Relaxed structures: PtPdSi2

Shear strain was applied to PtPdSi2 between [010] and [100]. The strain is the decrease of the right angle between them, in hundredths of a radian. Indices refer to the conventional cell of the ordered crystal (Pmc21). Only the atoms relaxed in the strained cells.

PtPdSi2 (Pmc21), +1.5% shear strain between [010] and [100], relaxed in PBE (VASP):
{"group": "P2_1", "cell": {"a": 3.557, "b": 5.624, "c": 6.086, "beta": 90.86}, "sites": [["Pd", "2a", 0.4994, 0.0001, 0.4459], ["Pt", "2a", 0.0058, 0.5002, 0.9389], ["Si", "2a", 0.0031, 0.1782, 0.6731], ["Si", "2a", 0.494, 0.8216, 0.8297]]}

PtPdSi2 (Pmc21), +3% shear strain between [010] and [100], relaxed in PBE (VASP):
{"group": "P2_1", "cell": {"a": 3.557, "b": 5.624, "c": 6.086, "beta": 91.72}, "sites": [["Pd", "2a", 0.499, 0.0001, 0.4459], ["Pt", "2a", 0.0111, 0.5001, 0.9389], ["Si", "2a", 0.0063, 0.1782, 0.6732], ["Si", "2a", 0.4882, 0.8215, 0.8296]]}

PtPdSi2 (Pmc21), +4.5% shear strain between [010] and [100], relaxed in PBE (VASP):
{"group": "P2_1", "cell": {"a": 3.558, "b": 5.624, "c": 6.087, "beta": 92.58}, "sites": [["Pd", "2a", 0.4987, 0.0002, 0.4458], ["Pt", "2a", 0.0157, 0.5001, 0.939], ["Si", "2a", 0.0094, 0.1782, 0.6733], ["Si", "2a", 0.4828, 0.8215, 0.8294]]}
